Relaxed structures: CdZnS2

Films of CdZnS2 with (11-20) faces were cut to different thicknesses. Each has the bulk's composition, and bare surfaces. Indices refer to the conventional cell of the ordered crystal (P3m1). The in-plane lattice was held at the bulk's, and all atoms relaxed.

The (11-20) surface of CdZnS2 (P3m1), 3.9 Å film, relaxed in PBEsol (VASP):
16
Lattice="13.0624 0 0 0 6.8197 0 0 0 14.9688" pbc="T T F"
S 10.775 1.113 6.171
S 1.141 3.369 6.253
S 4.155 1.1 6.465
S 7.304 5.836 6.508
Cd 13.054 1.345 7.057
Zn 6.279 0.908 7.179
Zn 3.173 3.013 7.153
Cd 9.634 6.047 7.264
Cd 9.634 2.637 7.705
Zn 6.279 4.318 7.79
Zn 3.173 6.423 7.816
Cd 13.054 4.755 7.911
S 7.304 2.426 8.461
S 4.155 4.51 8.503
S 1.141 6.779 8.715
S 10.775 4.523 8.797

The (11-20) surface of CdZnS2 (P3m1), 5.9 Å film, relaxed in PBEsol (VASP):
24
Lattice="13.0624 0 0 0 6.8197 0 0 0 16.9376" pbc="T T F"
S 10.601 1.32 6.209
S 1.143 3.539 6.275
S 4.097 1.017 6.481
S 7.184 5.607 6.497
Cd 12.986 1.454 6.711
Cd 9.578 6.011 6.817
Zn 6.269 0.791 6.987
Zn 3.22 3.031 6.96
Zn 3.39 0.007 8.469
S 1.045 0.061 8.469
Cd 9.846 2.212 8.469
S 7.265 2.267 8.469
Cd 0.311 4.478 8.469
S 4.152 4.526 8.469
Zn 6.53 4.542 8.469
S 10.79 4.565 8.469
Zn 6.269 0.791 9.95
Zn 3.22 3.031 9.978
Cd 9.578 6.011 10.121
Cd 12.986 1.454 10.227
S 7.184 5.607 10.441
S 4.097 1.017 10.457
S 10.601 1.32 10.728
S 1.143 3.539 10.663

The (11-20) surface of CdZnS2 (P3m1), 7.9 Å film, relaxed in PBEsol (VASP):
32
Lattice="13.0624 0 0 0 6.8197 0 0 0 18.9064" pbc="T T F"
S 10.625 1.258 6.096
S 1.154 3.477 6.21
S 4.095 1.052 6.507
S 7.163 5.665 6.538
Cd 12.974 1.429 6.763
Cd 9.546 6.051 6.936
Zn 6.236 0.82 7.113
Zn 3.184 3.031 7.075
Cd 9.791 2.258 8.235
Cd 0.194 4.507 8.258
Zn 6.489 4.537 8.422
Zn 3.371 6.784 8.401
S 1.041 0.033 8.481
S 7.25 2.292 8.53
S 4.13 4.519 8.545
S 10.727 4.572 8.531
S 4.13 1.109 10.362
S 10.727 1.162 10.376
S 1.041 3.442 10.425
S 7.25 5.702 10.377
Zn 6.489 1.127 10.484
Zn 3.371 3.374 10.505
Cd 0.194 1.097 10.649
Cd 9.791 5.668 10.672
Zn 6.236 4.23 11.794
Zn 3.184 6.441 11.832
Cd 9.546 2.642 11.97
Cd 12.974 4.838 12.143
S 7.163 2.255 12.368
S 4.095 4.462 12.399
S 1.154 0.067 12.696
S 10.625 4.668 12.811
